Monoclinic Al6As2PSb3 from first principles

This crystal was modelled from Al2AsSb (R3m; itself made from AlAs by substitution) by replacing 33.3% of the As by P in an ordered pattern.

PBE: plane-wave DFT (our DFT code), gave the structure
HSE06@PBE: hybrid DFT (GPAW), at the PBE geometry
SevenNet-l3i5: machine-learned potential, relaxed for itself
r2SCAN+rVV10: meta-GGA DFT (VASP), at the PBE geometry

Computing times, on virtual CPUs of a shared Intel Xeon (Granite Rapids) server
Method | k-points | One run
PBE (our DFT code) | 4×4×4 | 2.8 min on 1 CPU
r2SCAN+rVV10 (VASP) | 4×4×4 | not given
HSE06@PBE (GPAW) | 2×2×2 | not given
SevenNet-l3i5 | n/a | under 1 s on 1 CPU
One run is the wall time to compute the 12-atom cell from scratch, at fixed geometry with those k-points, plus any analysis of its bands, orbitals and charges, which differs between methods.

The formation energy's elemental references include orthorhombic P.

data_Al6As2PSb3
_symmetry_space_group_name_H-M 'Cm'
_symmetry_Int_Tables_number 8
_cell_length_a 7.269
_cell_length_b 12.592
_cell_length_c 7.29
_cell_angle_alpha 90
_cell_angle_beta 109.39
_cell_angle_gamma 90
loop_
_atom_site_label
_atom_site_fract_x
_atom_site_fract_y
_atom_site_fract_z
Al1 0.0137 0 0.0181
Al2 0.0021 0.3381 0.0176
Al3 0.4915 0 0.4739
Al4 0.4946 0.3331 0.4842
P1 0.3745 0 0.1242
As1 0.3747 0.3329 0.1238
Sb1 0.8747 0 0.6276
Sb2 0.3764 0.1652 0.6276

Band gap (eV): PBE gives 0.38, HSE06@PBE gives 1.00, r2SCAN+rVV10 gives 0.77
Formation energy (eV/atom): PBE gives −0.302, SevenNet-l3i5 gives −0.312
Volume per atom (Å³): PBE gives 26.22, SevenNet-l3i5 gives 26.47
Bulk modulus (GPa): PBE gives 58, SevenNet-l3i5 gives 57
Harmonic-mean electron mass (m_e): PBE gives 0.106, r2SCAN+rVV10 gives 0.135
Harmonic-mean hole mass (m_e): PBE gives 0.20, r2SCAN+rVV10 gives 0.23

In PBE the gap is direct in this ordered cell; the valence edge is mainly Sb p.

At 0 K, PBE finds no imaginary vibration at the zone centre.